Orthorhombic HfZrCN from first principles

HfZrCN was modelled from HfZrCN (Pmm2; itself made from HfN by substitution) by rearranging the C and N atoms into a pattern of space group Pmn21.

Structure relaxed by PBE in a DFT program. Relaxed separately: the machine-learned potential MACE-MPA-0.

Computing times, on virtual CPUs of a shared Intel Xeon (Granite Rapids) server
Method | k-points | One run
PBE | 12×7×7 | 2.1 min on 1 CPU
r2SCAN+D3(BJ) | 12×7×7 | 3.1 min on 1 CPU
MACE-MPA-0 | n/a | under 1 s on 1 CPU
One run is the wall time to compute the 8-atom cell from scratch, at fixed geometry with those k-points, plus any analysis of its bands, orbitals and charges, which differs between methods.

The density of states is a broadened average over interpolated bands, and can be 20% or more from the value at the Fermi level itself. The formation energy's elemental references include diamond-cubic C.

The crystal is orthorhombic (Pmn21). Its primitive cell in JSON:
{"lattice_angstrom": [[3.2208, 0.0, 0.0043], [0.0, 5.5348, 0.0], [-0.0075, 0.0, 5.5719]], "species": ["C", "C", "N", "N", "Zr", "Zr", "Hf", "Hf"], "fractional": [[0.5, 0.7525, 0.4996], [0.0, 0.2474, 0.9996], [0.5, 0.2471, 0.5004], [0.0, 0.7528, 0.0004], [0.0, 0.5036, 0.6677], [0.5, 0.4963, 0.1677], [0.5, 0.0036, 0.832], [0.0, 0.9963, 0.332]]}

Property | PBE | MACE-MPA-0
Formation energy (eV/atom) | −1.200 | −1.315
Volume per atom (Å³) | 12.42 | 12.34
Bulk modulus (GPa) | 234 | 252
Density of states at E_F (states/eV per atom) | 0.35 | n/a
Shear modulus (GPa) | 147 | 147
Highest phonon at Γ (cm⁻¹) | 681 | 647

It has no band gap in PBE, and the states at the Fermi level are mainly Zr d and Hf d.

At 0 K, PBE finds no imaginary vibration at the zone centre.